Relaxed structures: Sn2Si4CGe5

In Sn2Si4CGe5, a fraction x of the Sn atoms was replaced by Pb. Every composition used one cell of 12 atoms with 2 of these sites, and the atoms and the lattice relaxed.

Sn2Si4CGe5 (R3), relaxed in PBEsol (GPAW):
{"group": "R3", "cell": {"a": 6.701, "c": 19.484}, "sites": [["C", "3a", 0, 0, 0.8227], ["Ge", "3a", 0, 0, 0.1743], ["Ge", "3a", 0, 0, 0.4869], ["Ge", "9b", 0.0095, 0.3376, 0.0069], ["Si", "3a", 0, 0, 0.2996], ["Si", "9b", 0.0105, 0.2896, 0.7957], ["Sn", "3a", 0, 0, 0.618], ["Sn", "3a", 0, 0, 0.9408]]}

Pb2Si4CGe5 (R3), unstable to distortion according to a learned potential, relaxed in PBEsol (GPAW):
{"group": "R3", "cell": {"a": 6.212, "c": 22.165}, "sites": [["C", "3a", 0, 0, 0.7967], ["Ge", "3a", 0, 0, 0.177], ["Ge", "3a", 0, 0, 0.5034], ["Ge", "9b", 0.0491, 0.4511, 0.6875], ["Pb", "3a", 0, 0, 0.6328], ["Pb", "3a", 0, 0, 0.9076], ["Si", "3a", 0, 0, 0.2939], ["Si", "9b", 0.0032, 0.3001, 0.7921]]}
